Relaxed structures: InAlPAs

Films of InAlPAs with (11-20) faces were cut to different thicknesses. Each has the bulk's composition, and bare surfaces. Indices refer to the conventional cell of the ordered crystal (P3m1). The in-plane lattice was held at the bulk's, and all atoms relaxed.

The (11-20) surface of InAlPAs (P3m1), 4.1 Å film, relaxed in PBEsol (GPAW):
8
Lattice="6.6905 0 0 0 7.0608 0 0 0 15.0383" pbc="T T F"
P 1.066 3.583 6.261
As 4.202 5.826 6.287
Al 3.175 3.831 7.198
In 6.61 5.589 7.199
Al 3.175 0.3 7.841
In 6.61 2.059 7.84
P 1.066 0.053 8.777
As 4.202 2.295 8.751

The (11-20) surface of InAlPAs (P3m1), 6.1 Å film, relaxed in PBEsol (GPAW):
12
Lattice="6.6905 0 0 0 7.0608 0 0 0 17.0767" pbc="T T F"
P 0.992 3.369 6.269
As 4.086 6.051 6.306
In 6.565 5.527 6.819
Al 3.143 3.91 6.938
As 4.21 2.34 8.538
In 0.225 2.422 8.538
P 1.023 7.042 8.538
Al 3.439 6.967 8.538
Al 3.143 3.91 10.139
In 6.565 5.527 10.258
P 0.992 3.369 10.807
As 4.086 6.051 10.77

The (11-20) surface of InAlPAs (P3m1), 8.2 Å film, relaxed in PBEsol (GPAW):
16
Lattice="6.6905 0 0 0 7.0608 0 0 0 19.115" pbc="T T F"
P 0.981 3.418 6.25
As 4.08 6.006 6.311
In 6.529 5.516 6.95
Al 3.092 3.926 7.052
In 0.146 2.38 8.408
Al 3.402 7.016 8.452
As 4.177 2.339 8.573
P 1.01 7.055 8.562
As 4.177 5.87 10.542
P 1.01 3.525 10.553
Al 3.402 3.486 10.663
In 0.146 5.91 10.707
Al 3.092 0.396 12.063
In 6.529 1.985 12.165
As 4.08 2.476 12.804
P 0.981 6.949 12.865
